Relaxed structures: CdTeMoO6

Sheets with different numbers of (001) layers were taken from layered CdTeMoO6, stacked as in the bulk. Each sheet stands free in vacuum, and its atoms and in-plane lattice relaxed.

CdTeMoO6 (P-421m), relaxed in r2SCAN+D3(BJ) (VASP):
{"group": "P-42_1m", "cell": {"a": 5.266, "c": 9.01}, "sites": [["Cd", "2b", 0, 0, 0.5], ["Mo", "2c", 0, 0.5, 0.8158], ["O", "4e", 0.1823, 0.3177, 0.9324], ["O", "4e", 0.1934, 0.6934, 0.3733], ["O", "4e", 0.2182, 0.7182, 0.7141], ["Te", "2c", 0, 0.5, 0.2376]]}

A sheet of CdTeMoO6 (P-421m), 1 layer, relaxed in r2SCAN+D3(BJ) (VASP):
18
Lattice="5.2589 0 0 0 5.2589 0 0 0 20.8564" pbc="T T F"
O 3.592 0.963 6.524
O 1.666 4.296 6.524
Mo 2.629 0 7.557
Te 0 2.629 8.061
O 1.471 1.158 8.469
O 3.788 4.101 8.469
O 4.243 1.614 9.287
O 1.015 3.645 9.287
Cd 0 0 10.428
Cd 2.629 2.629 10.428
O 1.614 1.015 11.569
O 3.645 4.243 11.569
O 4.101 1.471 12.388
O 1.158 3.788 12.388
Te 2.629 0 12.795
Mo 0 2.629 13.299
O 0.963 1.666 14.333
O 4.296 3.592 14.333

A sheet of CdTeMoO6 (P-421m), 2 layers, relaxed in r2SCAN+D3(BJ) (VASP):
36
Lattice="5.2608 0 0 0 5.2608 0 0 0 29.9135" pbc="T T F"
O 3.593 0.963 6.526
O 1.667 4.298 6.526
Mo 2.63 0 7.559
Te 0 2.63 8.06
O 1.472 1.159 8.469
O 3.789 4.102 8.469
O 4.245 1.614 9.284
O 1.016 3.647 9.284
Cd 0 0 10.425
Cd 2.63 2.63 10.425
O 1.614 1.017 11.57
O 3.647 4.244 11.57
O 4.113 1.482 12.366
O 1.148 3.779 12.366
Te 2.63 0 12.796
Mo 0 2.63 13.285
O 0.96 1.67 14.334
O 4.3 3.591 14.334
O 3.591 0.96 15.579
O 1.67 4.3 15.579
Mo 2.63 0 16.628
Te 0 2.63 17.118
O 1.482 1.148 17.547
O 3.779 4.113 17.547
O 4.244 1.614 18.344
O 1.017 3.647 18.344
Cd 0 0 19.488
Cd 2.63 2.63 19.488
O 1.614 1.016 20.629
O 3.647 4.245 20.629
O 4.102 1.472 21.444
O 1.159 3.789 21.444
Te 2.63 0 21.854
Mo 0 2.63 22.355
O 0.963 1.667 23.388
O 4.298 3.593 23.388
